Crystal record: Ta2MoZn (P4/mmm)

The starting structure is a calculated one from the Alexandria database (agm003183380).

Method
r2SCAN: meta-GGA DFT, gave the structure
HSE06: hybrid DFT, relaxed for itself

Computing times, on virtual CPUs of a shared Intel Xeon server
Method | k-points | One run
r2SCAN | 12×12×7 | 70 s on 1 CPU
r2SCAN+SOC | 12×12×7 | 2.2 min on 1 CPU
HSEsol | 10×10×6 | 53 s on 4 CPUs
HSE06 | 10×10×6 | 58 s on 4 CPUs
PBEsol+DMFT (w2dynamics) | 16×16×10 | not given
One run is the wall time to compute the 4-atom cell from scratch, at fixed geometry with those k-points, plus any analysis of its bands, orbitals and charges, which differs between methods. DMFT's k-points and times are for primitive cells, which can have fewer atoms, and one run covers its bands and all the iterations of its loop.

The plasma energy is the unscreened one, from the bands' slopes on the Fermi surface, which was sampled on a fine grid of its own, and not on the k-mesh. It is not the plasmon's energy, which is shifted by transitions between bands. Among metals that have been measured, Drude fits to optical data mostly come within 10% of such values for simple and noble metals. They are up to about 40% lower for transition metals and their compounds, and lower still for strongly correlated ones. The mean over directions is a root mean square. Spin-orbit coupling can matter with Ta: in tests on metals with 5d elements, it lowered the plasma energy by 5% typically and 17% at most. The resistivity is only the part that phonons cause in a perfect, ordered crystal, by the Boltzmann equation with harmonic phonons and no thermal expansion. In tests, half of 74 compounds measured 1.1 to 2 times r2SCAN's value, or 1.2 to 2.1 times PBEsol's, in part from their defects. A quarter measured more, carbides often several times as much, and a few about a third less than was computed. Spin-orbit coupling is left out, and can matter with Ta: in tests with Ta, W, Re, Ir and Pt, leaving it out put the resistivity 4 to 36% low. The mean over directions is the inverse of the mean conductivity, and is near a polycrystal's value. HSE06 tends to make a metal's bands too wide and its moments too large, so a GGA is often nearer to measurement.

Structure
The crystal is tetragonal (P4/mmm). Its primitive cell in POSCAR format:
Ta2MoZn
1.0
3.2722 0 0
0 3.2722 0
0 0 6.094
Zn Mo Ta
1 1 2
Direct
0.5 0.5 0.5
0.5 0.5 0
0 0 0.2467
0 0 0.7533

Properties
Formation energy (eV/atom): r2SCAN gives −0.094, HSE06 gives −0.113
Volume per atom (Å³): r2SCAN gives 16.31, HSE06 gives 16.38
Resistivity from phonons at 300 K (mean over directions), in μΩ cm: r2SCAN gives 17.5
Drude plasma energy (mean over directions), in eV: r2SCAN gives 3.63

It has no band gap in r2SCAN. It has none in HSEsol or HSE06 either. Dynamical mean-field theory (PBEsol+DMFT in w2dynamics; U = 3.2 eV and J = 0.53 eV on Mo d) describes the paramagnet at 600 K. Such results depend on U and J. The paramagnet is a Fermi liquid. It has a mass enhancement of 1.0 and no large unscreened d moment.

Stability
At 0 K, r2SCAN finds no imaginary vibration in a supercell of 128 atoms.